Crystal record: LiCoOSe (R3m)

The starting structure is that of LiCoO2 (R-3m), with 1/2 of the O replaced by Se in one ordered arrangement.

Method
We optimised the atoms and lattice with plane-wave PBEsol in VASP, keeping the symmetry. We then ran G0W0@PBE (VASP) and PBE+U (Quantum ESPRESSO; U = 4 eV on Co 3d with atomic projectors) on the result. For comparison we relaxed it with the machine-learned potential PET-OMat-S.

Computing times, on virtual CPUs of a shared server
Method | k-points | One run
PBEsol (VASP) | 11×11×11 | not given
PBE+U (Quantum ESPRESSO) | 11×11×11 | 1.9 min on 1 CPU
r2SCAN (VASP) | 11×11×11 | not given
HSEsol (VASP) | 6×6×6 | not given
G0W0@PBE (VASP) | 5×5×5 | not given
PET-OMat-S | n/a | under 1 s on 1 CPU
One run is the wall time to compute the 4-atom cell from scratch, at fixed geometry with those k-points, plus any analysis of its bands, orbitals and charges, which differs between methods.

The G0W0@PBE k-mesh misses a band edge, which was reached by a step of 0.37 eV along the PBEsol bands. The properties listed below are for a state with no moment on Co. In PBEsol, the conduction edge lies off the points of symmetry and was only roughly located, which at times puts the electron mass 10% or more off. In PBEsol, the valence edge lies off the points of symmetry and was only roughly located, which at times puts the hole mass 10% or more off.

Properties
Band gap (eV): PBEsol gives 0.52, G0W0@PBE gives 1.03, PBE+U gives 1.42
Formation energy (eV/atom): PBEsol gives −0.985
Volume per atom (Å³): PBEsol gives 12.36, PET-OMat-S gives 12.62
Bulk modulus (GPa): PBEsol gives 53
Harmonic-mean electron mass (m_e): PBEsol gives 1.901, PBE+U gives 2.252
Harmonic-mean hole mass (m_e): PBEsol gives 3.35

In PBEsol the gap is indirect; the valence edge is mainly Co d; the conduction edge is mainly Co d. The hybrid HSEsol in the program VASP disagrees on the band gap, giving 2.53 eV.

Stability
At 0 K, PBEsol finds no imaginary vibration at the zone centre, though PET-OMat-S finds it unstable against strain.

Structure
data_LiCoOSe
_symmetry_space_group_name_H-M 'R3m'
_symmetry_Int_Tables_number 160
_cell_length_a 3.148
_cell_length_b 3.148
_cell_length_c 17.283
_cell_angle_alpha 90
_cell_angle_beta 90
_cell_angle_gamma 120
loop_
_atom_site_label
_atom_site_fract_x
_atom_site_fract_y
_atom_site_fract_z
Li1 0 0 0.0407
O1 0 0 0.7514
Co1 0 0 0.483
Se1 0 0 0.2249